Computed properties of CuGaPCl (R3m)

CuGaPCl was derived from CuGaPBr (R3m; itself made from CdSe by substitution) by replacing Br by Cl.

How was it computed?
ABINIT relaxed the cell in LDA, with PseudoDojo v0.4.1 norm-conserving pseudopotentials, a 42 Ha cutoff and 0.02 eV Gaussian smearing. That geometry also served for r2SCAN (GPAW). A copy was also relaxed with the machine-learned potential PET-OMat-S and PBE (VASP).

Computing times, on virtual CPUs of a shared server
Method | k-points | One run
LDA (ABINIT) | 9×9×9 | 4.2 min on 16 CPUs
PBE (VASP) | 9×9×9 | not given
r2SCAN (GPAW) | 9×9×9 | not given
PET-OMat-S | n/a | under 1 s on 1 CPU
One run is the wall time to compute the 4-atom cell from scratch, at fixed geometry with those k-points, plus any analysis of its bands, orbitals and charges, which differs between methods.

The formation energy's elemental references include orthorhombic P.

Where are the atoms?
The crystal is trigonal, R3m (No. 160, hexagonal axes), with a = 3.769 Å, c = 18.565 Å. Its sites are P 3a (0, 0, 0.3755); Cu 3a (0, 0, 0.4924); Ga 3a (0, 0, 0.0070); Cl 3a (0, 0, 0.8752). Ga has 1 Cl at 2.45 and 3 P at 2.27 Å; Cu has 3 Cl at 2.36 and 1 P at 2.17 Å.

What is known of its stability?
At 0 K, PET-OMat-S finds no imaginary vibration in a supercell of 32 atoms.

What does the calculation predict?
Property | Method and value
Band gap (eV) | r2SCAN gives 1.97, PBE gives 1.32
Formation energy (eV/atom) | LDA gives −0.464, PET-OMat-S gives −0.472, PBE gives −0.425
Volume per atom (Å³) | LDA gives 19.04, PET-OMat-S gives 20.97, PBE gives 21.00
Bulk modulus (GPa) | PET-OMat-S gives 55
Harmonic-mean hole mass (m_e) | r2SCAN gives 0.40